Crystal record: C7Br9N (Fdd2)

This crystal was modelled from C7H9N (Fdd2) by replacing H by Br.

We optimised the atoms and lattice with plane-wave r2SCAN+D3(BJ) in our DFT code, keeping the symmetry. We then ran the hybrid HSE06+D3(BJ) (our DFT code) on the result.

Computing times, on virtual CPUs of a shared AMD EPYC server
Method | k-points | One run
r2SCAN+D3(BJ) (our DFT code) | 3×3×3 | 2 min on 2 CPUs
r2SCAN+D3(BJ) (VASP) | 3×3×3 | not given
MS1 (VASP) | 3×3×3 | not given
r2SCAN+D4 (our DFT code) | 3×3×3 | 3 min on 16 CPUs
M11 (VASP) | 2×2×2 | not given
HSE06+D3(BJ) (our DFT code) | 2×2×2 | 2.8 min on 2 CPUs
One run is the wall time to compute the 34-atom cell from scratch, at fixed geometry with those k-points, plus any analysis of its bands, orbitals and charges, which differs between methods. Semilocal runs correct the energies, forces and stresses of HSE06+D3(BJ) (our DFT code) for a coarse k-mesh, and a single run's time leaves them out.

An atom moved by 1.5 Å as the cell relaxed, so its bonds may not be those that it was built with. The cell's proportions changed by 28% as it relaxed. The formation energy's elemental references include the Br2 molecule and diamond-cubic C. The HSE06+D3(BJ) k-mesh is coarse, which can put its gap about 0.05 eV off.

Property | r2SCAN+D3(BJ) | HSE06+D3(BJ)
Band gap (eV) | 3.17 | 4.01
Formation energy (eV/atom) | 0.077 | n/a
Volume per atom (Å³) | 23.50 | n/a

In r2SCAN+D3(BJ) the gap is direct; the valence edge is mainly Br p; the conduction edge is mainly C p and Br p. M11 typically makes a semiconductor's gap 4.2 eV too wide. The hybrid M11 in the program VASP disagrees on the band gap, giving 8.59 eV. The machine-learned potential PET-OMAD-S+D3(BJ) disagrees on the volume per atom, giving 21.41 Å³.

At 0 K, the machine-learned potential PET-OMAD-S+D3(BJ) finds almost no stiffness against one strain. In r2SCAN+D3(BJ) it is unstable against its elements.

data_C7Br9N
_symmetry_space_group_name_H-M 'Fdd2'
_symmetry_Int_Tables_number 43
_cell_length_a 17.367
_cell_length_b 19.147
_cell_length_c 9.612
_cell_angle_alpha 90
_cell_angle_beta 90
_cell_angle_gamma 90
loop_
_atom_site_label
_atom_site_fract_x
_atom_site_fract_y
_atom_site_fract_z
Br1 0.158 0.0328 0.3054
Br2 0 0 0.1374
Br3 0.1372 0.226 0.0842
Br4 0.2942 0.0795 0.0774
Br5 0.198 0.0842 0.6383
C1 0.0669 0.0028 0.551
C2 0.0691 0.0101 0.4054
C3 0 0 0.3328
C4 0.3612 0.0031 0.1416
N1 0 0 0.6165